Relaxed structures: Ta5C2N3

In Ta5C2N3, one Ta atom in 15 (site 5 of 5) was replaced by Zr or Nb. All runs used one cell of 30 atoms, in which the atoms and the lattice relaxed.

Ta5C2N3 (Cm), relaxed in HSE06:
{"group": "Cm", "cell": {"a": 7.692, "b": 2.973, "c": 10.004, "beta": 107.1}, "sites": [["C", "2a", 0.1007, 0.5, 0.734], ["C", "2a", 0.2032, 0, 0.1353], ["N", "2a", 0.0011, 0, 0.3348], ["N", "2a", 0.2978, 0.5, 0.531], ["N", "2a", 0.3975, 0, 0.9316], ["Ta", "2a", 0.0998, 0, 0.8993], ["Ta", "2a", 0.2016, 0.5, 0.2993], ["Ta", "2a", 0.2973, 0, 0.6995], ["Ta", "2a", 0.4014, 0.5, 0.1011], ["Ta", "2a", 0.4996, 0, 0.5006]]}

Zr substituting for Ta (site 5 of 5) in Ta5C2N3 (Cm), 1 in 15, relaxed in r2SCAN:
30
Lattice="-3.8658 4.4898 -0.0435 3.8658 4.4898 0.0435 3.0439 0 -9.5935" pbc="T T T"
Ta 1.96 3.025 -8.643
Zr 5.831 4.49 -8.606
Ta 1.96 5.955 -8.643
C 4.152 2.947 -8.269
C 0.371 4.49 -8.296
C 4.152 6.032 -8.269
Ta -0.151 2.989 -6.721
Ta 3.684 4.49 -6.694
Ta -0.151 5.991 -6.721
N 2.04 2.989 -6.375
N -1.829 4.49 -6.381
N 2.04 5.99 -6.375
Ta 1.524 1.491 -4.785
Ta 1.524 4.49 -4.783
Ta 1.524 7.488 -4.785
N -0.127 2.993 -4.509
N 3.735 4.49 -4.471
N -0.127 5.987 -4.509
Ta 3.216 2.989 -2.856
Ta -0.645 4.49 -2.897
Ta 3.216 5.991 -2.856
C 1.589 1.492 -2.552
C 1.589 7.487 -2.552
C 1.59 4.49 -2.534
Ta 1.063 2.968 -0.984
Ta -2.782 4.49 -1.015
Ta 1.063 6.012 -0.984
N -0.581 1.528 -0.706
N -0.582 4.49 -0.675
N -0.581 7.452 -0.706

Zr substituting for Ta (site 5 of 5) in Ta5C2N3 (Cm), 1 in 15, relaxed in PBEsol:
30
Lattice="-3.8478 4.4646 -0.041 3.8478 4.4646 0.041 3.0353 0 -9.5438" pbc="T T T"
Ta 1.956 2.997 -8.597
Zr 5.812 4.465 -8.561
Ta 1.956 5.932 -8.597
C 0.377 4.465 -8.254
C 4.139 2.935 -8.23
C 4.139 5.994 -8.23
Ta -0.155 2.973 -6.689
Ta 3.67 4.465 -6.661
Ta -0.155 5.956 -6.689
N 2.033 2.974 -6.343
N -1.818 4.465 -6.347
N 2.033 5.955 -6.343
Ta 1.518 1.484 -4.762
Ta 1.518 4.465 -4.762
Ta 1.518 7.445 -4.762
N -0.124 2.976 -4.482
N -0.124 5.953 -4.482
N 3.72 4.465 -4.447
Ta -0.638 4.465 -2.88
Ta 3.207 2.973 -2.842
Ta 3.207 5.957 -2.842
C 1.584 1.484 -2.54
C 1.585 4.465 -2.528
C 1.584 7.445 -2.54
Ta 1.062 2.958 -0.971
Ta -2.77 4.465 -1.004
Ta 1.062 5.971 -0.971
N -0.576 1.52 -0.7
N -0.579 4.465 -0.67
N -0.576 7.409 -0.7

Zr substituting for Ta (site 5 of 5) in Ta5C2N3 (Cm), 1 in 15, relaxed in HSE06:
30
Lattice="-3.8534 4.4772 -0.045 3.8534 4.4772 0.045 3.0301 0 -9.5674" pbc="T T T"
Ta 1.952 3.028 -8.622
Zr 5.804 4.477 -8.588
Ta 1.952 5.926 -8.622
C 0.355 4.477 -8.276
C 4.135 2.934 -8.247
C 4.135 6.02 -8.247
Ta -0.146 2.981 -6.694
Ta 3.673 4.477 -6.673
Ta -0.146 5.973 -6.694
N 2.036 2.981 -6.361
N -1.82 4.477 -6.371
N 2.036 5.974 -6.361
Ta 1.519 1.486 -4.771
Ta 1.518 4.477 -4.77
Ta 1.519 7.468 -4.771
N -0.127 2.985 -4.496
N 3.721 4.477 -4.457
N -0.127 5.969 -4.496
Ta -0.646 4.477 -2.891
Ta 3.202 2.979 -2.849
Ta 3.202 5.975 -2.849
C 1.582 1.486 -2.543
C 1.583 4.477 -2.519
C 1.582 7.468 -2.543
Ta 1.056 2.952 -0.986
Ta -2.775 4.477 -1.008
Ta 1.056 6.002 -0.986
N -0.585 1.522 -0.703
N -0.577 4.477 -0.674
N -0.585 7.433 -0.703

Nb substituting for Ta (site 5 of 5) in Ta5C2N3 (Cm), 1 in 15, relaxed in r2SCAN:
30
Lattice="-3.8564 4.4726 -0.0387 3.8564 4.4726 0.0387 3.048 0 -9.5633" pbc="T T T"
Ta 1.973 2.98 -8.608
Nb 5.833 4.473 -8.567
Ta 1.973 5.965 -8.608
C 4.192 2.975 -8.253
C 0.355 4.473 -8.285
C 4.192 5.97 -8.253
Ta -0.165 2.984 -6.723
Ta 3.694 4.473 -6.687
Ta -0.165 5.961 -6.723
N 2.034 2.982 -6.36
N -1.82 4.473 -6.386
N 2.034 5.963 -6.36
Ta 1.519 1.492 -4.774
Ta 1.521 4.473 -4.775
Ta 1.519 7.454 -4.774
N -0.129 2.982 -4.501
N 3.728 4.473 -4.465
N -0.129 5.963 -4.501
Ta -0.646 4.473 -2.888
Ta 3.212 2.981 -2.849
Ta 3.212 5.964 -2.849
C 1.589 1.49 -2.537
C 1.59 4.473 -2.537
C 1.589 7.455 -2.537
Ta 1.079 2.981 -0.955
Ta -2.782 4.473 -0.993
Ta 1.079 5.964 -0.955
N -0.581 1.504 -0.67
N -0.584 4.473 -0.662
N -0.581 7.441 -0.67

Nb substituting for Ta (site 5 of 5) in Ta5C2N3 (Cm), 1 in 15, relaxed in PBEsol:
30
Lattice="-3.8385 4.4489 -0.0364 3.8385 4.4489 0.0364 3.0392 0 -9.5168" pbc="T T T"
Ta 1.968 2.964 -8.568
Ta 1.968 5.934 -8.568
Nb 5.81 4.449 -8.529
C 4.178 2.962 -8.215
C 0.354 4.449 -8.246
C 4.178 5.936 -8.215
Ta -0.164 2.968 -6.688
Ta 3.678 4.449 -6.654
Ta -0.164 5.93 -6.688
N -1.809 4.449 -6.357
N 2.028 2.966 -6.331
N 2.028 5.932 -6.331
Ta 1.515 1.484 -4.753
Ta 1.516 4.449 -4.754
Ta 1.515 7.414 -4.753
N -0.125 2.966 -4.475
N -0.125 5.932 -4.475
N 3.714 4.449 -4.441
Ta -0.637 4.449 -2.872
Ta 3.203 2.966 -2.836
Ta 3.203 5.932 -2.836
C 1.584 1.482 -2.527
C 1.584 4.449 -2.528
C 1.584 7.416 -2.527
Ta -2.769 4.449 -0.985
Ta 1.074 2.966 -0.949
Ta 1.074 5.932 -0.949
N -0.577 1.494 -0.663
N -0.58 4.449 -0.657
N -0.577 7.404 -0.663

Nb substituting for Ta (site 5 of 5) in Ta5C2N3 (Cm), 1 in 15, relaxed in HSE06:
30
Lattice="-3.8442 4.4605 -0.0399 3.8442 4.4605 0.0399 3.0351 0 -9.5313" pbc="T T T"
Ta 1.968 2.971 -8.578
Ta 1.968 5.95 -8.578
Nb 5.816 4.461 -8.535
C 0.351 4.461 -8.26
C 4.181 2.97 -8.227
C 4.181 5.951 -8.227
Ta -0.167 2.976 -6.702
Ta 3.682 4.461 -6.664
Ta -0.167 5.945 -6.702
N -1.814 4.461 -6.37
N 2.027 2.974 -6.341
N 2.027 5.947 -6.341
Ta 1.513 1.488 -4.76
Ta 1.514 4.461 -4.76
Ta 1.513 7.433 -4.76
N -0.131 2.974 -4.485
N -0.131 5.947 -4.485
N 3.714 4.461 -4.448
Ta -0.65 4.461 -2.881
Ta 3.198 2.974 -2.841
Ta 3.198 5.948 -2.841
C 1.581 1.486 -2.525
C 1.581 4.461 -2.527
C 1.581 7.435 -2.525
Ta -2.776 4.461 -0.99
Ta 1.075 2.975 -0.95
Ta 1.075 5.946 -0.95
N -0.58 1.498 -0.666
N -0.583 4.461 -0.66
N -0.58 7.423 -0.666
